Relaxed structures: Sr2NiCuP2

In Sr2NiCuP2, a fraction x of the Ni atoms was replaced by Pt. Every composition used one cell of 12 atoms with 2 of these sites, and the atoms and the lattice relaxed.

Sr2NiCuP2 (Amm2), relaxed in r2SCAN (our DFT code):
{"group": "Amm2", "cell": {"a": 8.816, "b": 3.992, "c": 6.904}, "sites": [["Cu", "2b", 0.5, 0, 0.3329], ["Ni", "2a", 0, 0, 0.6666], ["P", "2a", 0, 0, 0.3335], ["P", "2b", 0.5, 0, 0.667], ["Sr", "4c", 0.2453, 0, 0]]}

Sr2NiCuP2 (Amm2), relaxed in PBEsol (our DFT code):
{"group": "Amm2", "cell": {"a": 8.732, "b": 3.954, "c": 6.839}, "sites": [["Cu", "2b", 0.5, 0, 0.3329], ["Ni", "2a", 0, 0, 0.6666], ["P", "2a", 0, 0, 0.3335], ["P", "2b", 0.5, 0, 0.667], ["Sr", "4c", 0.2444, 0, 0]]}

Sr2NiCuP2 (Amm2), relaxed in GAM (VASP):
{"group": "Amm2", "cell": {"a": 8.814, "b": 4.033, "c": 6.977}, "sites": [["Cu", "2b", 0.5, 0, 0.333], ["Ni", "2a", 0, 0, 0.6665], ["P", "2a", 0, 0, 0.3336], ["P", "2b", 0.5, 0, 0.667], ["Sr", "4c", 0.2439, 0, 0]]}

Sr2NiCuP2 (Amm2), relaxed in HSE06 (our DFT code):
{"group": "Amm2", "cell": {"a": 8.733, "b": 4.017, "c": 6.952}, "sites": [["Cu", "2b", 0.5, 0, 0.3334], ["Ni", "2a", 0, 0, 0.6666], ["P", "2a", 0, 0, 0.3334], ["P", "2b", 0.5, 0, 0.6667], ["Sr", "4c", 0.2466, 0, 0]]}

Sr4NiPtCu2P4 (Imm2), relaxed in PBEsol (our DFT code):
{"group": "Imm2", "cell": {"a": 3.998, "b": 17.511, "c": 6.929}, "sites": [["Cu", "4d", 0, 0.2501, 0.667], ["Ni", "2b", 0, 0.5, 0.3302], ["P", "2a", 0, 0, 0.683], ["P", "2b", 0, 0.5, 0.6478], ["P", "4d", 0, 0.2496, 0.334], ["Pt", "2a", 0, 0, 0.3346], ["Sr", "4d", 0, 0.1256, 0.9989], ["Sr", "4d", 0, 0.3759, 0.0023]]}

Sr4NiPtCu2P4 (Imm2), relaxed in GAM (VASP):
{"group": "Imm2", "cell": {"a": 4.071, "b": 17.716, "c": 7.059}, "sites": [["Cu", "4d", 0, 0.2502, 0.3331], ["Ni", "2b", 0, 0.5, 0.6682], ["P", "2a", 0, 0, 0.3207], ["P", "2b", 0, 0.5, 0.3485], ["P", "4d", 0, 0.25, 0.666], ["Pt", "2a", 0, 0, 0.6664], ["Sr", "4d", 0, 0.1251, 0.0019], ["Sr", "4d", 0, 0.3756, 0.9971]]}

Sr4NiPtCu2P4 (Imm2), relaxed in HSE06 (our DFT code):
{"group": "Imm2", "cell": {"a": 4.052, "b": 17.574, "c": 7.022}, "sites": [["Cu", "4d", 0, 0.2501, 0.3335], ["Ni", "2b", 0, 0.5, 0.6691], ["P", "2a", 0, 0, 0.3172], ["P", "2b", 0, 0.5, 0.3514], ["P", "4d", 0, 0.2497, 0.6658], ["Pt", "2a", 0, 0, 0.6663], ["Sr", "4d", 0, 0.126, 0.0011], ["Sr", "4d", 0, 0.3755, 0.9975]]}

Sr2PtCuP2 (Amm2), relaxed in r2SCAN (our DFT code):
{"group": "Amm2", "cell": {"a": 8.849, "b": 4.09, "c": 7.091}, "sites": [["Cu", "2b", 0.5, 0, 0.666], ["P", "2a", 0, 0, 0.6666], ["P", "2b", 0.5, 0, 0.3339], ["Pt", "2a", 0, 0, 0.3335], ["Sr", "4c", 0.2533, 0, 0]]}

Sr2PtCuP2 (Amm2), relaxed in PBEsol (our DFT code):
{"group": "Amm2", "cell": {"a": 8.759, "b": 4.056, "c": 7.034}, "sites": [["Cu", "2b", 0.5, 0, 0.6661], ["P", "2a", 0, 0, 0.6666], ["P", "2b", 0.5, 0, 0.3339], ["Pt", "2a", 0, 0, 0.3335], ["Sr", "4c", 0.2538, 0, 0]]}

Sr2PtCuP2 (Amm2), relaxed in GAM (VASP):
{"group": "Amm2", "cell": {"a": 8.89, "b": 4.121, "c": 7.143}, "sites": [["Cu", "2b", 0.5, 0, 0.6659], ["P", "2a", 0, 0, 0.6666], ["P", "2b", 0.5, 0, 0.3339], ["Pt", "2a", 0, 0, 0.3335], ["Sr", "4c", 0.2532, 0, 0]]}

Sr2PtCuP2 (Amm2), relaxed in HSE06 (our DFT code):
{"group": "Amm2", "cell": {"a": 8.818, "b": 4.101, "c": 7.112}, "sites": [["Cu", "2b", 0.5, 0, 0.6657], ["P", "2a", 0, 0, 0.6667], ["P", "2b", 0.5, 0, 0.3339], ["Pt", "2a", 0, 0, 0.3336], ["Sr", "4c", 0.2535, 0, 0.0001]]}
